Relaxed structures: NbO2

Biaxial strain was applied to NbO2 in the (001) plane. Positive strain is tensile. The atoms and the rest of the lattice relaxed, so that the only stress is the imposed one.

NbO2 (C2/m), +0.75% biaxial strain in the (001) plane, relaxed in PBE (VASP):
{"group": "C2/m", "cell": {"a": 13.365, "b": 3.914, "c": 6.834, "beta": 111.54}, "sites": [["Nb", "4i", 0.0899, 0, 0.1586], ["Nb", "4i", 0.1934, 0, 0.7699], ["O", "4i", 0.0627, 0, 0.8327], ["O", "4i", 0.1383, 0.5, 0.1732], ["O", "4i", 0.1393, 0, 0.4887], ["O", "4i", 0.2352, 0.5, 0.8445]]}

NbO2 (C2/m), +0.75% biaxial strain in the (001) plane, relaxed in WC (SIESTA):
{"group": "C2/m", "cell": {"a": 13.198, "b": 3.928, "c": 6.728, "beta": 111.31}, "sites": [["Nb", "4i", 0.0921, 0, 0.1594], ["Nb", "4i", 0.1951, 0, 0.7745], ["O", "4i", 0.0595, 0, 0.8263], ["O", "4i", 0.1344, 0.5, 0.1634], ["O", "4i", 0.1445, 0, 0.4878], ["O", "4i", 0.2358, 0.5, 0.8478]]}

NbO2 (C2/m), +1.5% biaxial strain in the (001) plane, relaxed in PBE (VASP):
{"group": "C2/m", "cell": {"a": 13.464, "b": 3.944, "c": 6.811, "beta": 111.76}, "sites": [["Nb", "4i", 0.0899, 0, 0.159], ["Nb", "4i", 0.194, 0, 0.7727], ["O", "4i", 0.0625, 0, 0.8321], ["O", "4i", 0.1384, 0.5, 0.1734], ["O", "4i", 0.1399, 0, 0.4901], ["O", "4i", 0.2358, 0.5, 0.8449]]}

NbO2 (C2/m), +1.5% biaxial strain in the (001) plane, relaxed in WC (SIESTA):
{"group": "C2/m", "cell": {"a": 13.296, "b": 3.957, "c": 6.712, "beta": 111.52}, "sites": [["Nb", "4i", 0.092, 0, 0.1597], ["Nb", "4i", 0.1955, 0, 0.7768], ["O", "4i", 0.0596, 0, 0.8262], ["O", "4i", 0.1351, 0.5, 0.1645], ["O", "4i", 0.1446, 0, 0.4889], ["O", "4i", 0.2363, 0.5, 0.847]]}

NbO2 (C2/m), +2.25% biaxial strain in the (001) plane, relaxed in PBE (VASP):
{"group": "C2/m", "cell": {"a": 13.564, "b": 3.973, "c": 6.792, "beta": 111.96}, "sites": [["Nb", "4i", 0.0899, 0, 0.1592], ["Nb", "4i", 0.1946, 0, 0.7752], ["O", "4i", 0.0626, 0, 0.8318], ["O", "4i", 0.1386, 0.5, 0.1736], ["O", "4i", 0.1403, 0, 0.4913], ["O", "4i", 0.2362, 0.5, 0.845]]}

NbO2 (C2/m), +2.25% biaxial strain in the (001) plane, relaxed in WC (SIESTA):
{"group": "C2/m", "cell": {"a": 13.394, "b": 3.987, "c": 6.696, "beta": 111.73}, "sites": [["Nb", "4i", 0.0918, 0, 0.16], ["Nb", "4i", 0.196, 0, 0.7791], ["O", "4i", 0.0599, 0, 0.8264], ["O", "4i", 0.1358, 0.5, 0.1658], ["O", "4i", 0.1445, 0, 0.4901], ["O", "4i", 0.2369, 0.5, 0.8463]]}

NbO2 (C2/m), +2.25% biaxial strain in the (001) plane, other dimensions held, relaxed in PBE (VASP):
{"group": "C2/m", "cell": {"a": 13.564, "b": 3.973, "c": 6.883, "beta": 111.73}, "sites": [["Nb", "4i", 0.0893, 0, 0.1585], ["Nb", "4i", 0.1945, 0, 0.7721], ["O", "4i", 0.0645, 0, 0.8369], ["O", "4i", 0.1388, 0.5, 0.1755], ["O", "4i", 0.1391, 0, 0.4923], ["O", "4i", 0.2358, 0.5, 0.8439]]}

NbO2 (C2/m), +2.25% biaxial strain in the (001) plane, other dimensions held, relaxed in WC (SIESTA):
{"group": "C2/m", "cell": {"a": 13.395, "b": 3.987, "c": 6.768, "beta": 111.52}, "sites": [["Nb", "4i", 0.0912, 0, 0.1595], ["Nb", "4i", 0.1961, 0, 0.7765], ["O", "4i", 0.0616, 0, 0.8309], ["O", "4i", 0.136, 0.5, 0.1678], ["O", "4i", 0.1434, 0, 0.4906], ["O", "4i", 0.2368, 0.5, 0.847]]}
